Monoclinic CsKAcBiTe4 from first principles

This crystal was derived from K2AcBiSe4 (P2/m) by replacing Se by Te, then replacing 50% of the K by Cs in an ordered pattern.

Method
The geometry is from r2SCAN (VASP, 450 eV cutoff) under symmetry constraints. Values from the hybrid HSE06 (VASP) and PBEsol (VASP) follow a separate relaxation.

Computing times, on virtual CPUs of a shared Intel Xeon server
Method | k-points | One run
r2SCAN (VASP) | 4×6×3 | 7 min on 2 CPUs
PBEsol (VASP) | 4×6×3 | 4.8 min on 1 CPU
SCAN (VASP) | 4×6×3 | 2.8 min on 4 CPUs
revPBE0 (VASP) | 2×3×2 | 2.4 min on 16 CPUs
HSE06 (VASP) | 2×3×2 | 2.9 min on 16 CPUs
One run is the wall time to compute the 8-atom cell from scratch, at fixed geometry with those k-points, plus any analysis of its bands, orbitals and charges, which differs between methods. Semilocal runs correct the energies, forces and stresses of revPBE0 (VASP) and HSE06 (VASP) for a coarse k-mesh, and a single run's time leaves them out.

Spin-orbit coupling is left out of the properties listed below, though the crystal holds Ac, Bi and Te. The HSE06 k-mesh is coarse, which can put its gap about 0.05 eV off.

Properties
Method | Band gap (eV) | Formation energy (eV/atom) | Volume per atom (Å³) | Bulk modulus (GPa)
r2SCAN | 1.58 | −1.219 | 42.72 | 25
HSE06 | 1.93 | −1.166 | 42.38 | n/a
PBEsol | 1.24 | −0.992 | 40.96 | 26

In r2SCAN the gap is indirect; the valence edge is mainly Te p; the conduction edge is mainly Bi p. revPBE0 typically makes a semiconductor's gap 0.6 eV too wide. The hybrid revPBE0 in the program VASP disagrees on the band gap, giving 2.63 eV.

Stability
At 0 K, BEEF-vdW in the program VASP finds no imaginary vibration at the zone centre. Its r2SCAN energy of mixing from K2AcBiTe4 and Cs2AcBiTe4 in the P2/m structure is +26 meV/atom.

Structure
data_CsKAcBiTe4
_symmetry_space_group_name_H-M 'P2/m'
_symmetry_Int_Tables_number 10
_cell_length_a 8.249
_cell_length_b 4.76
_cell_length_c 9.131
_cell_angle_alpha 90
_cell_angle_beta 107.6
_cell_angle_gamma 90
loop_
_atom_site_label
_atom_site_fract_x
_atom_site_fract_y
_atom_site_fract_z
Cs1 0 0 0
K1 0.5 0.5 0
Te1 0.2259 0 0.7033
Te2 0.2559 0.5 0.2941
Bi1 0 0.5 0.5
Ac1 0.5 0 0.5